V2Rh (I4/mmm)

This crystal was modelled from Ti2Rh (I4/mmm) by replacing Ti by V.

Method
r2SCAN: meta-GGA DFT (VASP), gave the structure
PBEsol: plane-wave DFT (GPAW), relaxed for itself
RPA@r2SCAN: random-phase approximation (VASP), at the r2SCAN geometry
SevenNet-0: machine-learned potential, relaxed for itself

Computing times, on virtual CPUs of a shared Intel Xeon server
Method | k-points | One run
r2SCAN (VASP) | 13×13×13 | not given
PBEsol (GPAW) | 13×13×13 | 2 min on 2 CPUs
rSCAN (VASP) | 13×13×13 | not given
RPA@r2SCAN (VASP) | n/a | not given
SevenNet-0 | n/a | under 1 s on 1 CPU
One run is the wall time to compute the 3-atom cell from scratch, at fixed geometry with those k-points, plus any analysis of its bands, orbitals and charges, which differs between methods. The RPA's time for a cell covers about twenty starts of its program, on the primitive cell and several k-meshes, which count as one run.

The RPA's numerical error is about 5 meV per atom in a crystal with a clear gap and 15 in one without, or at times three times that, so it doesn't resolve smaller differences. The Fermi velocity is from interpolated bands, which at times puts it 10 to 20% too low. The density of states is a broadened average over interpolated bands, and can be 20% or more from the value at the Fermi level itself.

Structure
The crystal is tetragonal (I4/mmm). Its primitive cell in extended XYZ format, in Å:
3
Lattice="0 -2.9765 0 -2.9765 0 0 1.4882 -1.4882 -4.5411" pbc="T T T"
V -1.488 -1.488 -1.571
V 0 -2.976 -2.97
Rh 0 0 0

Properties
Formation energy (eV/atom): r2SCAN gives −0.287, PBEsol gives −0.241, RPA@r2SCAN gives −0.283, SevenNet-0 gives −0.382
Volume per atom (Å³): r2SCAN gives 13.41, PBEsol gives 13.24, SevenNet-0 gives 13.67
Density of states at E_F (states/eV per atom): r2SCAN gives 1.44, PBEsol gives 1.49
Mean Fermi velocity (10⁵ m/s): r2SCAN gives 2.8, PBEsol gives 2.7

It has no band gap in r2SCAN, and the states at the Fermi level are mainly V d and Rh d.

Stability
At 0 K, SevenNet-0 finds almost no stiffness against one strain.